W4GaSe8 (F-43m)

This crystal was built from Mo4GaSe8 (Imm2) by replacing Mo by W.

Method
Structure relaxed by PBEsol in a DFT program. Relaxed separately: the machine-learned potential SevenNet-l3i5.

Computing times, on virtual CPUs of a shared Intel Xeon (Granite Rapids) server
Method | k-points | One run
PBEsol | 6×6×6 | 2.3 min on 1 CPU
r2SCAN | 6×6×6 | 62 s on 1 CPU
SevenNet-l3i5 | n/a | under 1 s on 1 CPU
One run is the wall time to compute the 13-atom cell from scratch, at fixed geometry with those k-points, plus any analysis of its bands, orbitals and charges, which differs between methods.

The density of states is a broadened average over interpolated bands, and can be 20% or more from the value at the Fermi level itself. The orbitals' densities at the program's own Fermi level add up to more than the PBEsol density of states. Two such values in three are over 10% too low, and some by half.

Structure
The crystal is cubic, F-43m (No. 216), with a = 10.117 Å. Its sites are Ga 4a (0, 0, 0); Se 16e (0.1380, 0.1380, 0.6380), 16e (0.1378, 0.1378, 0.1378); W 16e (0.1001, 0.1001, 0.3999).

Properties
Formation energy (eV/atom): PBEsol gives −0.462, SevenNet-l3i5 gives −0.442
Volume per atom (Å³): PBEsol gives 19.92, SevenNet-l3i5 gives 20.88
Bulk modulus (GPa): SevenNet-l3i5 gives 81
Density of states within 0.4 eV of E_F (states/eV per atom): PBEsol gives 0.38

It has no band gap in PBEsol, and the states at the Fermi level are mainly W d.

Stability
At 0 K, SevenNet-l3i5 finds no imaginary vibration at the zone centre.